Relaxed structures: Sn3Ge3Si2

Hydrostatic pressure was applied to Sn3Ge3Si2. The atoms and the lattice relaxed at each pressure.

Sn3Ge3Si2 (P3m1), at 1.5 GPa, relaxed in PBE (VASP):
{"group": "P3m1", "cell": {"a": 4.181, "c": 14.017}, "sites": [["Ge", "1a", 0, 0, 0.9186], ["Ge", "1b", "1/3", "2/3", 0.1409], ["Ge", "1b", "1/3", "2/3", 0.3194], ["Si", "1a", 0, 0, 0.0908], ["Si", "1c", "2/3", "1/3", 0.8691], ["Sn", "1a", 0, 0, 0.3891], ["Sn", "1a", 0, 0, 0.5891], ["Sn", "1c", "2/3", "1/3", 0.6831]]}

Sn3Ge3Si2 (P3m1), at 3 GPa, relaxed in PBE (VASP):
{"group": "P3m1", "cell": {"a": 4.147, "c": 13.883}, "sites": [["Ge", "1a", 0, 0, 0.9183], ["Ge", "1b", "1/3", "2/3", 0.14], ["Ge", "1b", "1/3", "2/3", 0.3186], ["Si", "1a", 0, 0, 0.0912], ["Si", "1c", "2/3", "1/3", 0.8702], ["Sn", "1a", 0, 0, 0.3886], ["Sn", "1a", 0, 0, 0.589], ["Sn", "1c", "2/3", "1/3", 0.6842]]}

Sn3Ge3Si2 (P3m1), at 6 GPa, relaxed in PBE (VASP):
{"group": "P3m1", "cell": {"a": 4.078, "c": 13.695}, "sites": [["Ge", "1a", 0, 0, 0.9186], ["Ge", "1b", "1/3", "2/3", 0.1377], ["Ge", "1b", "1/3", "2/3", 0.3162], ["Si", "1a", 0, 0, 0.0919], ["Si", "1c", "2/3", "1/3", 0.8732], ["Sn", "1a", 0, 0, 0.3874], ["Sn", "1a", 0, 0, 0.5877], ["Sn", "1c", "2/3", "1/3", 0.6873]]}
